Relaxed structures: Au3Sb2

In Au3Sb2, one Sb atom in 12 was replaced by Ga, As or Sn. All runs used one cell of 30 atoms, in which the atoms and the lattice relaxed.

Ga substituting for Sb in Au3Sb2 (Ibam), 1 in 12, relaxed in r2SCAN:
30
Lattice="6.5108 0.0495 0 -3.2963 -5.7117 -9.0295 -3.2144 5.6622 -9.0295" pbc="T T T"
Au 0.19 0.236 -16.62
Au -2.107 1.366 -15.443
Sb -1.991 -1.491 -15.281
Au -4.726 -1.526 -14.971
Sb -4.742 1.621 -14.865
Au -0.304 0.003 -13.578
Sb 1.729 -1.67 -12.2
Au 1.786 1.459 -12.105
Au -2.122 -1.384 -11.841
Sb -1.983 1.459 -11.809
Au 0.144 -0.164 -10.493
Au -0.606 -4.503 -9.03
Ga 1.869 -3.801 -9.03
Sb -1.489 -1.942 -9.03
Au 2.395 -1.312 -9.03
Au -1.914 1.296 -9.03
Sb 1.878 1.654 -9.03
Sb -1.328 4.109 -9.03
Au 1.406 4.483 -9.03
Au 0.144 -0.164 -7.566
Au -2.122 -1.384 -6.218
Sb -1.983 1.459 -6.25
Au 1.786 1.459 -5.954
Sb 1.729 -1.67 -5.859
Au -0.304 0.003 -4.481
Sb 1.768 1.671 -3.194
Au 1.785 -1.476 -3.088
Sb 4.52 -1.442 -2.778
Au 4.403 1.415 -2.616
Au 0.19 0.236 -1.439

Ga substituting for Sb in Au3Sb2 (Ibam), 1 in 12, relaxed in PBEsol:
30
Lattice="6.5492 0.0582 0 -3.3236 -5.6948 -8.7464 -3.2256 5.6367 -8.7464" pbc="T T T"
Au 0.18 0.191 -16.096
Au -2.097 1.322 -14.948
Sb -2.003 -1.547 -14.696
Au -4.725 -1.52 -14.506
Sb -4.718 1.602 -14.457
Au -0.226 0.026 -13.173
Sb 1.767 -1.675 -11.734
Au 1.839 1.412 -11.691
Au -2.114 -1.377 -11.585
Sb -1.991 1.488 -11.53
Au 0.069 -0.122 -10.181
Au -0.659 -4.466 -8.746
Ga 1.842 -3.775 -8.746
Sb -1.604 -1.896 -8.746
Au 2.312 -1.263 -8.746
Au -1.984 1.274 -8.746
Sb 1.872 1.72 -8.746
Sb -1.319 4.033 -8.746
Au 1.38 4.539 -8.746
Au 0.069 -0.122 -7.311
Sb -1.991 1.488 -5.963
Au -2.114 -1.377 -5.908
Sb 1.767 -1.675 -5.759
Au 1.839 1.412 -5.802
Au -0.226 0.026 -4.32
Au 1.824 -1.461 -2.987
Sb 1.831 1.66 -3.036
Sb 4.546 -1.489 -2.797
Au 4.452 1.38 -2.545
Au 0.18 0.191 -1.396

As substituting for Sb in Au3Sb2 (Ibam), 1 in 12, relaxed in r2SCAN:
30
Lattice="6.5268 0.0213 0 -3.2812 -5.7003 -9.0387 -3.2456 5.679 -9.0387" pbc="T T T"
Au 0.158 0.267 -16.641
Sb -1.963 -1.511 -15.3
Au -2.134 1.357 -15.343
Au -4.705 -1.428 -15.044
Sb -4.763 1.641 -14.84
Au -0.272 0.008 -13.587
Sb 1.733 -1.683 -12.259
Au 1.852 1.433 -12.069
Au -2.146 -1.37 -11.899
Sb -1.941 1.526 -11.827
Au 0.104 -0.189 -10.555
Au -0.751 -4.416 -9.039
As 1.727 -3.872 -9.039
Sb -1.614 -1.821 -9.039
Au 2.26 -1.366 -9.039
Au -1.786 1.389 -9.039
Sb 1.984 1.458 -9.039
Sb -1.273 4.17 -9.039
Au 1.501 4.278 -9.039
Au 0.104 -0.189 -7.522
Au -2.146 -1.37 -6.178
Sb -1.941 1.526 -6.25
Au 1.852 1.433 -6.009
Sb 1.733 -1.683 -5.818
Au -0.272 0.008 -4.49
Sb 1.763 1.662 -3.237
Au 1.822 -1.407 -3.034
Sb 4.564 -1.49 -2.778
Au 4.392 1.378 -2.734
Au 0.158 0.267 -1.437

As substituting for Sb in Au3Sb2 (Ibam), 1 in 12, relaxed in PBEsol:
30
Lattice="6.5264 0.0237 0 -3.2832 -5.6672 -8.8275 -3.2432 5.6435 -8.8275" pbc="T T T"
Au 0.169 0.223 -16.252
Au -2.093 1.342 -14.997
Sb -1.987 -1.526 -14.847
Au -4.712 -1.443 -14.681
Sb -4.716 1.625 -14.544
Au -0.226 0.021 -13.277
Sb 1.767 -1.661 -11.899
Au 1.836 1.411 -11.785
Au -2.103 -1.367 -11.665
Sb -1.971 1.516 -11.624
Au 0.079 -0.147 -10.284
Au -0.697 -4.46 -8.827
As 1.756 -3.818 -8.827
Sb -1.613 -1.864 -8.827
Au 2.283 -1.283 -8.827
Au -1.912 1.283 -8.827
Sb 1.911 1.614 -8.827
Sb -1.323 4.041 -8.827
Au 1.402 4.404 -8.827
Au 0.079 -0.147 -7.371
Au -2.103 -1.367 -5.99
Sb -1.971 1.516 -6.031
Au 1.836 1.411 -5.87
Sb 1.767 -1.661 -5.756
Au -0.226 0.021 -4.378
Sb 1.81 1.649 -3.111
Au 1.815 -1.419 -2.974
Sb 4.539 -1.503 -2.808
Au 4.433 1.366 -2.658
Au 0.169 0.223 -1.403

Sn substituting for Sb in Au3Sb2 (Ibam), 1 in 12, relaxed in r2SCAN:
30
Lattice="6.6885 0.0125 0 -3.3549 -5.7076 -8.8595 -3.3336 5.6951 -8.8595" pbc="T T T"
Au 0.014 0.024 -16.232
Sb -1.94 -1.582 -14.811
Au -2.091 1.358 -14.793
Sb -4.793 1.605 -14.758
Au -4.666 -1.415 -14.727
Au -0.047 0.006 -13.278
Sb 1.893 -1.637 -11.821
Au -2.088 -1.378 -11.803
Au 2.039 1.394 -11.832
Sb -1.932 1.58 -11.727
Au 0.035 -0.037 -10.334
Au -1.263 -4.309 -8.859
Sn 1.453 -4.071 -8.859
Sb -1.87 -1.625 -8.859
Au 2.112 -1.394 -8.859
Au -1.991 1.432 -8.859
Sb 1.961 1.583 -8.859
Sb -1.363 4.176 -8.859
Au 1.362 4.32 -8.859
Au 0.035 -0.037 -7.385
Sb -1.932 1.58 -5.992
Sb 1.893 -1.637 -5.898
Au -2.088 -1.378 -5.916
Au 2.039 1.394 -5.887
Au -0.047 0.006 -4.441
Au 2.022 -1.403 -2.992
Sb 1.895 1.617 -2.961
Sb 4.748 -1.569 -2.908
Au 4.598 1.371 -2.926
Au 0.014 0.024 -1.487

Sn substituting for Sb in Au3Sb2 (Ibam), 1 in 12, relaxed in PBEsol:
30
Lattice="6.6327 0.0138 0 -3.3281 -5.6758 -8.7588 -3.3046 5.662 -8.7588" pbc="T T T"
Au 0.002 0.004 -16.052
Sb -1.907 -1.613 -14.619
Au -4.606 -1.378 -14.573
Au -2.06 1.335 -14.609
Sb -4.746 1.611 -14.61
Au -0.017 0.004 -13.136
Sb 1.885 -1.633 -11.671
Au -2.057 -1.351 -11.681
Au 2.039 1.354 -11.691
Sb -1.901 1.603 -11.639
Au 0.015 -0.012 -10.22
Au -1.282 -4.3 -8.759
Sn 1.424 -4.036 -8.759
Sb -1.88 -1.612 -8.759
Au 2.059 -1.364 -8.759
Au -2.005 1.386 -8.759
Sb 1.921 1.607 -8.759
Sb -1.379 4.096 -8.759
Au 1.316 4.322 -8.759
Au 0.015 -0.012 -7.297
Sb -1.901 1.603 -5.878
Sb 1.885 -1.633 -5.846
Au -2.057 -1.351 -5.837
Au 2.039 1.354 -5.827
Au -0.017 0.004 -4.381
Sb 4.726 -1.599 -2.898
Au 2.026 -1.364 -2.945
Au 4.573 1.349 -2.909
Sb 1.887 1.624 -2.907
Au 0.002 0.004 -1.466
